Relaxed structures: NiGe

Films of NiGe with (001) faces were cut to different thicknesses. Each has the bulk's composition, and bare surfaces. The in-plane lattice was held at the bulk's, and all atoms relaxed.

NiGe (P4/nmm), relaxed in r2SCAN+rVV10:
{"group": "P4/nmm", "origin": 2, "cell": {"a": 3.285, "c": 4.757}, "sites": [["Ge", "2c", 0.25, 0.25, 0.3335], ["Ni", "2c", 0.25, 0.25, 0.8427]]}

The (001) surface of NiGe (P4/nmm), 4.8 Å film, relaxed in r2SCAN:
4
Lattice="3.3018 0 0 0 3.3018 0 0 0 16.1986" pbc="T T F"
Ge 1.651 0 6.522
Ni 0 1.651 7.351
Ni 1.651 0 8.848
Ge 0 1.651 9.676

The (001) surface of NiGe (P4/nmm), 4.8 Å film, relaxed in PBEsol:
4
Lattice="3.2588 0 0 0 3.2588 0 0 0 16.1986" pbc="T T F"
Ge 1.629 0 6.497
Ni 0 1.629 7.362
Ni 1.629 0 8.837
Ge 0 1.629 9.701

The (001) surface of NiGe (P4/nmm), 4.8 Å film, relaxed in r2SCAN+rVV10:
4
Lattice="3.2851 0 0 0 3.2851 0 0 0 16.1986" pbc="T T F"
Ge 1.643 0 6.516
Ni 0 1.643 7.356
Ni 1.643 0 8.843
Ge 0 1.643 9.682

The (001) surface of NiGe (P4/nmm), 9.6 Å film, relaxed in r2SCAN:
8
Lattice="3.3018 0 0 0 3.3018 0 0 0 20.9979" pbc="T T F"
Ge 1.651 0 6.492
Ni 0 1.651 7.377
Ni 1.651 0 8.878
Ge 0 1.651 9.678
Ge 1.651 0 11.32
Ni 0 1.651 12.12
Ni 1.651 0 13.62
Ge 0 1.651 14.505

The (001) surface of NiGe (P4/nmm), 9.6 Å film, relaxed in PBEsol:
8
Lattice="3.2588 0 0 0 3.2588 0 0 0 20.9979" pbc="T T F"
Ge 1.629 0 6.448
Ni 0 1.629 7.347
Ni 1.629 0 8.839
Ge 0 1.629 9.672
Ge 1.629 0 11.325
Ni 0 1.629 12.158
Ni 1.629 0 13.651
Ge 0 1.629 14.55

The (001) surface of NiGe (P4/nmm), 9.6 Å film, relaxed in r2SCAN+rVV10:
8
Lattice="3.2851 0 0 0 3.2851 0 0 0 20.9979" pbc="T T F"
Ge 1.643 0 6.489
Ni 0 1.643 7.379
Ni 1.643 0 8.873
Ge 0 1.643 9.682
Ge 1.643 0 11.316
Ni 0 1.643 12.125
Ni 1.643 0 13.619
Ge 0 1.643 14.508

The (001) surface of NiGe (P4/nmm), 14.4 Å film, relaxed in r2SCAN:
12
Lattice="3.3018 0 0 0 3.3018 0 0 0 25.7971" pbc="T T F"
Ge 1.651 0 6.496
Ni 0 1.651 7.372
Ni 1.651 0 8.879
Ge 0 1.651 9.685
Ge 1.651 0 11.301
Ni 0 1.651 12.154
Ni 1.651 0 13.643
Ge 0 1.651 14.496
Ge 1.651 0 16.112
Ni 0 1.651 16.918
Ni 1.651 0 18.425
Ge 0 1.651 19.301

The (001) surface of NiGe (P4/nmm), 14.4 Å film, relaxed in PBEsol:
12
Lattice="3.2588 0 0 0 3.2588 0 0 0 25.7971" pbc="T T F"
Ge 1.629 0 6.441
Ni 0 1.629 7.349
Ni 1.629 0 8.844
Ge 0 1.629 9.666
Ge 1.629 0 11.289
Ni 0 1.629 12.159
Ni 1.629 0 13.639
Ge 0 1.629 14.508
Ge 1.629 0 16.131
Ni 0 1.629 16.953
Ni 1.629 0 18.448
Ge 0 1.629 19.356

The (001) surface of NiGe (P4/nmm), 14.4 Å film, relaxed in r2SCAN+rVV10:
12
Lattice="3.2851 0 0 0 3.2851 0 0 0 25.7971" pbc="T T F"
Ge 1.643 0 6.497
Ni 0 1.643 7.383
Ni 1.643 0 8.882
Ge 0 1.643 9.692
Ge 1.643 0 11.302
Ni 0 1.643 12.158
Ni 1.643 0 13.639
Ge 0 1.643 14.495
Ge 1.643 0 16.105
Ni 0 1.643 16.916
Ni 1.643 0 18.414
Ge 0 1.643 19.3

The (001) surface of NiGe (P4/nmm), 19.2 Å film, relaxed in r2SCAN:
16
Lattice="3.3018 0 0 0 3.3018 0 0 0 30.5964" pbc="T T F"
Ge 1.651 0 6.505
Ni 0 1.651 7.394
Ni 1.651 0 8.898
Ge 0 1.651 9.7
Ge 1.651 0 11.314
Ni 0 1.651 12.159
Ni 1.651 0 13.658
Ge 0 1.651 14.499
Ge 1.651 0 16.098
Ni 0 1.651 16.938
Ni 1.651 0 18.438
Ge 0 1.651 19.283
Ge 1.651 0 20.896
Ni 0 1.651 21.698
Ni 1.651 0 23.202
Ge 0 1.651 24.091

The (001) surface of NiGe (P4/nmm), 19.2 Å film, relaxed in PBEsol:
16
Lattice="3.2588 0 0 0 3.2588 0 0 0 30.5964" pbc="T T F"
Ge 1.629 0 6.406
Ni 0 1.629 7.319
Ni 1.629 0 8.815
Ge 0 1.629 9.641
Ge 1.629 0 11.274
Ni 0 1.629 12.142
Ni 1.629 0 13.641
Ge 0 1.629 14.488
Ge 1.629 0 16.108
Ni 0 1.629 16.955
Ni 1.629 0 18.454
Ge 0 1.629 19.322
Ge 1.629 0 20.955
Ni 0 1.629 21.781
Ni 1.629 0 23.277
Ge 0 1.629 24.19

The (001) surface of NiGe (P4/nmm), 19.2 Å film, relaxed in r2SCAN+rVV10:
16
Lattice="3.2851 0 0 0 3.2851 0 0 0 30.5964" pbc="T T F"
Ge 1.643 0 6.505
Ni 0 1.643 7.401
Ni 1.643 0 8.898
Ge 0 1.643 9.707
Ge 1.643 0 11.315
Ni 0 1.643 12.166
Ni 1.643 0 13.659
Ge 0 1.643 14.5
Ge 1.643 0 16.096
Ni 0 1.643 16.937
Ni 1.643 0 18.431
Ge 0 1.643 19.281
Ge 1.643 0 20.889
Ni 0 1.643 21.698
Ni 1.643 0 23.195
Ge 0 1.643 24.091
